LiAgGe2 (P-6m2)

This crystal was built from LiAgC2 (P-6m2) by replacing C by Ge.

How was it computed?
We optimised the atoms and lattice with plane-wave PBEsol in VASP, keeping the symmetry. For comparison we relaxed it with the machine-learned potential MACE-MPA-0, r2SCAN (GPAW) and the hybrid HSE12 (VASP).

Computing times, on virtual CPUs of a shared Intel Xeon server
Method | k-points | One run
PBEsol (VASP) | 10×10×6 | not given
r2SCAN (GPAW) | 10×10×6 | 2.1 min on 2 CPUs
HSE06 (VASP) | 5×5×3 | not given
HSE12 (VASP) | 4×4×3 | not given
MACE-MPA-0 | n/a | under 1 s on 1 CPU
One run is the wall time to compute the 4-atom cell from scratch, at fixed geometry with those k-points, plus any analysis of its bands, orbitals and charges, which differs between methods. Semilocal runs correct the energies, forces and stresses of HSE12 (VASP) for a coarse k-mesh, and a single run's time leaves them out.

A machine-learned potential finds that this structure, once disturbed, distorts and gains at least 484 meV per atom. HSE12 is a refit of the screened hybrid HSE06, with more exact exchange.

What does the calculation predict?
Property | PBEsol | MACE-MPA-0 | r2SCAN | HSE12
Band gap (eV) | 0.00 | n/a | 0.00 | 0.53
Formation energy (eV/atom) | 0.571 | 0.458 | 0.520 | n/a
Volume per atom (Å³) | 32.00 | 31.15 | 33.81 | 34.63
Harmonic-mean electron mass (m_e) | n/a | n/a | n/a | 0.443
Harmonic-mean hole mass (m_e) | n/a | n/a | n/a | 0.53
Highest TO phonon at Γ (cm⁻¹) | 382 | 362 | 406 | n/a

It has no band gap in PBEsol. PBEsol+D3(BJ) in the program GPAW has no result, as its cell changes shape by over a third as it relaxes.

What is known of its stability?
At 0 K, PBEsol finds it unstable, with imaginary vibration at the zone centre (down to 26i cm⁻¹). In PBEsol it is unstable against its elements.

Where are the atoms?
The crystal is hexagonal (P-6m2). Its primitive cell in extended XYZ format, in Å:
4
Lattice="4.5952 0 0 -2.2976 3.9796 0 0 0 6.999" pbc="T T T"
Li 0 0 0
Ge 0 2.653 1.085
Ge 0 2.653 5.914
Ag 0 2.653 3.5

Li has 6 Ge at 2.87 Å.